Monoclinic Ge4Sn4SeS3Te4 from first principles

Ge4Sn4SeS3Te4 was modelled from PbSnSTe (R3m; itself made from PbS by substitution) by replacing Pb by Ge, then replacing 25% of the S by Se in an ordered pattern.

We optimised the atoms and lattice with plane-wave PBEsol in VASP, keeping the symmetry. We then ran the hybrid HSE06 (VASP) on the result. For comparison we relaxed it with the machine-learned potential PET-OMAD-S.

Computing times, on virtual CPUs of a shared Intel Xeon server
Method | k-points | One run
PBEsol (VASP) | 6×4×2 | 3.8 min on 4 CPUs
r2SCAN (VASP) | 6×4×2 | 5.1 min on 6 CPUs
PBE0 (VASP) | 3×2×1 | 2.2 min on 12 CPUs
HSE06 (VASP) | 3×2×1 | 2.5 min on 12 CPUs
PET-OMAD-S | n/a | under 1 s on 1 CPU
One run is the wall time to compute the 16-atom cell from scratch, at fixed geometry with those k-points, plus any analysis of its bands, orbitals and charges, which differs between methods.

Spin-orbit coupling is left out of the properties listed below, though the crystal holds Te. The formation energy's elemental references include the S8 molecule.

Monoclinic, Pm (No. 6), with a = 7.157 Å, b = 4.131 Å, c = 13.932 Å, β = 99.9°
Se 1a (0.872, 0, 0.6203)
S 1b (0.374, 1/2, 0.6230), 1a (0.123, 0, 0.3763), 1b (0.626, 1/2, 0.3805)
Sn 1a (0.252, 0, 0.7271), 1b (0.734, 1/2, 0.7304), 1b (0.994, 1/2, 0.4781), 1a (0.491, 0, 0.4800)
Te 1b (0.881, 1/2, 0.1437), 1a (0.381, 0, 0.1444), 1b (0.129, 1/2, 0.8871), 1a (0.630, 0, 0.8912)
Ge 1a (0.006, 0, 0.0009), 1b (0.499, 1/2, 0.0027), 1a (0.756, 0, 0.2572), 1b (0.252, 1/2, 0.2572)

Band gap (eV): PBEsol gives 0.17, HSE06 gives 0.35
Formation energy (eV/atom): PBEsol gives −0.261, PET-OMAD-S gives −0.265
Volume per atom (Å³): PBEsol gives 25.37, PET-OMAD-S gives 25.31
Bulk modulus (GPa): PET-OMAD-S gives 40

The PBEsol gap is so narrow that the bands may be crossed or inverted.

At 0 K, PET-OMAD-S finds no imaginary vibration in a supercell of 32 atoms.